Ca3V2O5F2 (I4/mmm)

The starting structure is that of Ba3In2O5F2 (I4/mmm), with In replaced by V, and Ba replaced by Ca.

VASP relaxed the atoms and the lattice in PBE+U, with PBE PAW potentials (O, F, Ca_pv, V_pv), a 520 eV cutoff, Gaussian smearing of 0.05 eV, U = 3.25 eV on V d and 4×4×4 k-points along the computed cell's own vectors. r2SCAN was run once at that geometry, with no U, from the same starting spins. The spins are collinear and spin–orbit coupling is left out, so no moment has an orbital part. An atom's moment is the part within a sphere round it, so the atoms' moments needn't add up to the cell's. In a test, such moments on V to Ni lay typically 0.2 to 0.4 μB from measured ordered moments. In a test, a search of spin orders like the one below ended with antiparallel spins for three in four known antiferromagnets, and with parallel ones for seven in eight ferromagnets.

Computing times, on virtual CPUs of a shared Intel Xeon server
Method | k-points | Work | Runs | Total CPU time
PBE+U (VASP) | 4×4×4 | 1 cell of 24 atoms, relaxed | 11 | 7.3 h
r2SCAN (VASP) | 4×4×4 | 1 cell of 24 atoms, fixed geometry | 1 | 1.9 h
A total includes any relaxation, mostly from another method's geometry, and further runs for band edges, spin states, other properties or references, whose cells and meshes can differ.

A machine-learned potential finds that the relaxed structure, once disturbed, distorts and gains about 57 meV per atom or more. The PBE+U formation energy is against the pure elements, each relaxed by the same method but with no U on V. It includes the fitted corrections of Wang et al. (2021) that the Materials Project uses: −0.687 eV for each O, −0.462 eV for each F and −1.700 eV for each V. In a test on known compounds, such values lay typically 0.05 eV per atom from measured enthalpies, and over 0.18 in one case of ten. It doesn't show whether the crystal is stable against other compounds.

The crystal is tetragonal (I4/mmm). Its 24-atom cell in JSON:
{"lattice_angstrom": [[3.9271, 3.9271, 0.0], [-3.9271, 3.9271, 0.0], [1.9635, -1.9635, 10.084]], "species": ["O", "O", "O", "O", "O", "O", "O", "O", "O", "O", "F", "F", "F", "F", "Ca", "Ca", "Ca", "Ca", "Ca", "Ca", "V", "V", "V", "V"], "fractional": [[0.25, 0.3581, 0.2162], [0.75, 0.3581, 0.2162], [0.0, 0.0, 0.0], [0.75, 0.6419, 0.7838], [0.25, 0.6419, 0.7838], [0.75, 0.8581, 0.2162], [0.25, 0.8581, 0.2162], [0.5, 0.5, 0.0], [0.25, 0.1419, 0.7838], [0.75, 0.1419, 0.7838], [0.5, 0.7124, 0.4248], [0.5, 0.2876, 0.5752], [0.0, 0.2124, 0.4248], [0.0, 0.7876, 0.5752], [0.5, 0.0, 0.0], [0.5, 0.1747, 0.3493], [0.5, 0.8253, 0.6507], [0.0, 0.5, 0.0], [0.0, 0.6747, 0.3493], [0.0, 0.3253, 0.6507], [0.5, 0.4013, 0.8027], [0.5, 0.5987, 0.1973], [0.0, 0.9013, 0.8027], [0.0, 0.0987, 0.1973]]}

Spin moments in μB, in the same order of atoms:
PBE+U: 0.00 0.00 0.00 0.00 0.00 0.00 0.00 0.00 0.00 0.00 0.00 0.00 0.00 0.00 0.00 0.00 0.00 0.00 0.00 0.00 1.81 −1.81 −1.81 1.81
r2SCAN: 0.00 0.00 0.00 0.00 0.00 0.00 0.00 0.00 0.00 0.00 0.00 0.00 0.00 0.00 0.00 0.00 0.00 0.00 0.00 0.00 1.69 −1.69 −1.69 1.69

Net spin moment of the 24-atom cell: PBE+U gives 0.00 μB, r2SCAN gives 0.00 μB
Formation energy: PBE+U gives −3.139 eV/atom
Volume: PBE+U gives 12.96 Å³ per atom

In PBE+U the state given has antiparallel spins that cancel, and a gap at the computed k-points. Its spins started with sizes of 3 μB on V. The cell was doubled to hold this order. The crystal was first relaxed from a start with parallel spins, and two other patterns of signs were then tried at that geometry. The lower lay 46 meV per atom of V below the first state, so it was relaxed in its turn and is the one given. The first had parallel spins, with a net moment of 8.00 μB for this cell. An order that wasn't tried may lie lower. The relaxation kept the symmetry of the atoms and their starting spins. Any distortions of under 0.02 Å were then averaged out.